Monoclinic Co3AuNi4 from first principles

Co3AuNi4 was derived from Co3PdNi4 (Cm; itself made from Ni by substitution) by replacing Pd by Au.

PBEsol: plane-wave DFT, gave the structure
HSE06: hybrid DFT, at the PBEsol geometry
PET-OMat-S: machine-learned potential, relaxed for itself

Computing times, on virtual CPUs of a shared AMD EPYC server
Method | k-points | One run
PBEsol | 16×9×16 | 4.3 min on 4 CPUs
r2SCAN | 16×9×16 | 1.9 min on 8 CPUs
HSE06 | 13×7×13 | 6.5 min on 16 CPUs
HISS | 13×7×13 | 9 min on 16 CPUs
PET-OMat-S | n/a | under 1 s on 1 CPU
One run is the wall time to compute the 8-atom cell from scratch, at fixed geometry with those k-points, plus any analysis of its bands, orbitals and charges, which differs between methods.

HSE06 tends to make a metal's bands too wide and its moments too large, so a GGA is often nearer to measurement. The density of states is a broadened average over interpolated bands, and can be 20% or more from the value at the Fermi level itself. The spins were started parallel, and another order may lie lower.

Property | PBEsol | HSE06 | PET-OMat-S
Formation energy (eV/atom) | 0.117 | n/a | 0.111
Spin moment per atom (μB) | 0.96 | 1.17 | n/a
Volume per atom (Å³) | 11.36 | n/a | 11.82
Bulk modulus (GPa) | n/a | n/a | 181
Density of states at E_F (states/eV per atom) | 1.21 | 0.26 | n/a

It has no band gap in PBEsol, and the states at the Fermi level are mainly Ni d and Co d. It has none in HSE06 or HISS either.

At 0 K, PET-OMat-S finds no imaginary vibration in a supercell of 64 atoms. In PBEsol it is unstable against its elements.

{"space_group": "Cm (No. 8)", "abc_angstrom": [16.377, 2.542, 4.381], "angles": [90, 95.08, 90], "sites": [["Co", "2a", 0.2539, 0, 0.7676], ["Co", "2a", 0.6276, 0, 0.8744], ["Co", "2a", 0.3747, 0, 0.1206], ["Ni", "2a", 0.9957, 0, 0.9869], ["Ni", "2a", 0.4929, 0, 0.5022], ["Ni", "2a", 0.8735, 0, 0.6272], ["Ni", "2a", 0.7574, 0, 0.2475], ["Au", "2a", 0.1243, 0, 0.3735]]}